Relaxed structures: In2Al3As4Sb

One point defect at a time was put into In2Al3As4Sb: As vacancy (site 1 of 2); Al-on-As antisite (site 1 of 2); Li interstitial. The perfect cell has 30 atoms. Its lattice was held, and the atoms relaxed.

A neutral As vacancy (site 1 of 2) in In2Al3As4Sb (I-4m2), 30-atom cell, relaxed in r2SCAN:
29
Lattice="4.2026 4.2026 0 8.4052 -4.2026 0 -2.1013 -2.1013 -14.8688" pbc="T T T"
Al 2.208 -2.196 -14.772
Al 6.347 -2.101 -14.787
As 0.027 -2.174 -13.562
As 8.48 -2.081 -13.496
As 4.323 -2.336 -13.353
In 8.109 -4.244 -11.992
In 4.205 -0.088 -12.006
In 4.894 -4.495 -11.557
As 1.973 -0.012 -10.514
As 6.464 0.105 -10.529
Al 10.279 -2.048 -9.337
Al 2.01 -2.049 -9.134
Al 6.236 -1.487 -8.763
Sb 4.021 2.162 -7.641
Sb 4.076 -2.084 -7.461
Sb 8.396 -2.086 -7.458
Al 8.342 -4.237 -5.895
Al 4.117 0.085 -5.919
Al 8.406 0.017 -5.826
As 6.253 0.018 -4.563
As 2.047 -0.005 -4.546
As 10.501 -0.006 -4.485
In 6.325 -2.079 -2.905
In 2.103 2.063 -2.887
In 6.319 2.095 -2.922
As 4.218 -2.137 -1.327
As 8.423 -2.115 -1.296
As 4.238 2.002 -1.317
Al 4.23 4.118 -0.01

A neutral As vacancy (site 1 of 2) in In2Al3As4Sb (I-4m2), 30-atom cell, relaxed in PBEsol:
29
Lattice="4.1961 4.1961 0 8.3923 -4.1961 0 -2.0981 -2.0981 -14.808" pbc="T T T"
Al 2.198 -2.194 -14.701
Al 6.332 -2.101 -14.72
As 0.014 -2.163 -13.493
As 8.451 -2.094 -13.411
As 4.312 -2.35 -13.286
In 4.187 -0.094 -11.962
In 8.088 -4.251 -11.893
In 4.847 -4.475 -11.502
As 1.978 0.006 -10.464
As 6.451 0.121 -10.508
Al 10.291 -1.982 -9.352
Al 2.015 -2.039 -9.09
Al 6.242 -1.494 -8.744
Sb 4.011 2.159 -7.623
Sb 8.419 -2.083 -7.455
Sb 4.082 -2.092 -7.433
Al 8.342 -4.231 -5.883
Al 4.118 0.083 -5.906
Al 8.401 0.004 -5.806
As 2.05 -0.007 -4.526
As 6.246 0.015 -4.545
As 10.496 -0.006 -4.463
In 6.311 -2.076 -2.892
In 2.096 2.057 -2.875
In 6.306 2.089 -2.912
As 4.204 -2.135 -1.318
As 8.404 -2.116 -1.285
As 4.228 1.992 -1.309
Al 4.208 4.106 -0.001

A neutral Al-on-As antisite (site 1 of 2) in In2Al3As4Sb (I-4m2), 30-atom cell, spin-polarized, relaxed in r2SCAN:
30
Lattice="4.2026 4.2026 0 8.4052 -4.2026 0 -2.1013 -2.1013 -14.8688" pbc="T T T"
As -0.001 -2.123 -13.569
As 4.203 -2.08 -13.569
As 8.405 -2.101 -13.601
In 4.306 -4.206 -12.019
In 8.302 -4.199 -12.019
In 4.203 0 -11.955
As 2.046 -0.064 -10.399
As 6.36 0.064 -10.399
Al 6.304 -4.203 -10.183
Al 2.101 -2.101 -9.024
Al 6.327 -1.962 -9.006
Al 2.078 1.962 -9.006
Sb 4.207 -2.067 -7.422
Sb 8.405 -2.101 -7.379
Sb 4.198 2.067 -7.422
Al 8.379 -4.227 -5.826
Al 4.203 0 -5.788
Al 8.431 0.024 -5.826
As 2.082 0 -4.499
As 6.323 0 -4.499
As 10.507 0 -4.478
In 6.323 -2.097 -2.909
In 10.488 -2.105 -2.909
In 6.304 2.101 -2.916
As 4.209 -2.091 -1.355
As 4.196 2.091 -1.355
As 8.405 -2.101 -1.323
Al 4.203 0 -0.019
Al 8.398 0.018 -0.028
Al 4.21 4.185 -0.028

A neutral Al-on-As antisite (site 1 of 2) in In2Al3As4Sb (I-4m2), 30-atom cell, spin-polarized, relaxed in PBEsol:
30
Lattice="4.1961 4.1961 0 8.3923 -4.1961 0 -2.0981 -2.0981 -14.808" pbc="T T T"
As 0 -2.115 -13.508
As 4.196 -2.081 -13.508
As 8.392 -2.098 -13.533
In 4.309 -4.199 -11.958
In 8.28 -4.194 -11.958
In 4.196 0 -11.912
As 2.042 -0.068 -10.374
As 6.35 0.068 -10.374
Al 6.294 -4.196 -10.133
Al 2.098 -2.098 -8.991
Al 6.317 -1.946 -8.976
Al 2.075 1.946 -8.976
Sb 4.203 -2.063 -7.397
Sb 8.392 -2.098 -7.355
Sb 4.189 2.063 -7.397
Al 8.363 -4.223 -5.803
Al 4.196 0 -5.76
Al 8.422 0.027 -5.803
As 2.075 0.001 -4.479
As 6.317 -0.001 -4.479
As 10.49 0 -4.454
In 6.316 -2.093 -2.894
In 10.468 -2.104 -2.894
In 6.294 2.098 -2.903
As 4.204 -2.087 -1.353
As 4.188 2.087 -1.353
As 8.392 -2.098 -1.313
Al 4.196 0 -0.019
Al 8.387 0.02 -0.024
Al 4.202 4.176 -0.024

A neutral Li interstitial in In2Al3As4Sb (I-4m2), 30-atom cell, relaxed in r2SCAN:
{"group": "F222", "cell": {"a": 5.943, "b": 17.83, "c": 29.738}, "sites": [["Al", "4d", 0.25, 0.25, 0.75], ["Al", "8h", 0.25, 0.25, 0.5538], ["Al", "8i", 0.25, 0.0829, 0.25], ["Al", "16k", 0.2382, 0.0872, 0.0564], ["As", "8g", 0, 0, 0.2051], ["As", "8g", 0, 0, 0.4029], ["As", "16k", 0.0004, 0.166, 0.7057], ["As", "16k", 0.0055, 0.1692, 0.9], ["In", "8h", 0.25, 0.25, 0.1536], ["In", "16k", 0.2477, 0.0828, 0.652], ["Li", "4b", 0, 0, 0.5], ["Sb", "4a", 0, 0, 0], ["Sb", "8f", 0, 0.1659, 0.5]]}

A neutral Li interstitial in In2Al3As4Sb (I-4m2), 30-atom cell, relaxed in PBEsol:
{"group": "F222", "cell": {"a": 5.934, "b": 17.803, "c": 29.616}, "sites": [["Al", "4c", 0.25, 0.25, 0.25], ["Al", "8h", 0.25, 0.25, 0.0536], ["Al", "8i", 0.25, 0.0827, 0.75], ["Al", "16k", 0.2374, 0.0873, 0.5565], ["As", "8g", 0, 0, 0.0971], ["As", "8g", 0, 0, 0.2951], ["As", "16k", 0.0006, 0.1659, 0.2057], ["As", "16k", 0.0061, 0.1696, 0.3997], ["In", "8h", 0.25, 0.25, 0.6539], ["In", "16k", 0.2473, 0.0826, 0.152], ["Li", "4a", 0, 0, 0], ["Sb", "4b", 0, 0, 0.5], ["Sb", "8f", 0, 0.1655, 0]]}
